Hexagonal Mg4IrRhGe2 from first principles

This crystal was built from Mg4IrPdGe2 (P-6m2) by replacing Pd by Rh.

Structure relaxed by r2SCAN in our DFT code. Relaxed separately: the hybrid HSE06 (our DFT code).

Computing times, on virtual CPUs of a shared AMD EPYC server
Method | k-points | One run
r2SCAN (our DFT code) | 10×10×4 | 76 s on 1 CPU
r2SCAN-L (VASP) | 10×10×4 | not given
r2SCAN+SOC (our DFT code) | 10×10×4 | 90 s on 2 CPUs
HISS (our DFT code) | 8×8×3 | 63 s on 4 CPUs
HSE06 (our DFT code) | 8×8×3 | 65 s on 4 CPUs
One run is the wall time to compute the 8-atom cell from scratch, at fixed geometry with those k-points, plus any analysis of its bands, orbitals and charges, which differs between methods.

The resistivity is only the part that phonons cause in a perfect, ordered crystal, by the Boltzmann equation with harmonic phonons and no thermal expansion. In tests, half of 74 compounds measured 1.1 to 2 times r2SCAN's value, or 1.2 to 2.1 times PBEsol's, in part from their defects. A quarter measured more, carbides often several times as much, and a few about a third less than was computed. Spin-orbit coupling is left out, and can matter with Ir: in tests with Ta, W, Re, Ir and Pt, leaving it out put the resistivity 4 to 36% low. The mean over directions is the inverse of the mean conductivity, and is near a polycrystal's value. HSE06 tends to make a metal's bands too wide and its moments too large, so a GGA is often nearer to measurement.

The crystal is hexagonal (P-6m2). Its primitive cell in JSON:
{"lattice_angstrom": [[4.2657, 0.0, 0.0], [-2.1328, 3.6942, 0.0], [0.0, 0.0, 8.7781]], "species": ["Mg", "Mg", "Mg", "Mg", "Ge", "Ge", "Rh", "Ir"], "fractional": [[0.0, 0.0, 0.3325], [0.0, 0.0, 0.6675], [0.3333, 0.6667, 0.1666], [0.3333, 0.6667, 0.8334], [0.6667, 0.3333, 0.0], [0.6667, 0.3333, 0.5], [0.3333, 0.6667, 0.5], [0.0, 0.0, 0.0]]}

Formation energy (eV/atom): r2SCAN gives −0.522, HSE06 gives −0.584
Volume per atom (Å³): r2SCAN gives 17.29, HSE06 gives 17.19
Resistivity from phonons at 300 K (mean over directions), in μΩ cm: r2SCAN gives 12.1

It has no band gap in r2SCAN. It has none in HISS or HSE06 either.

At 0 K, r2SCAN finds no imaginary vibration in a supercell of 256 atoms.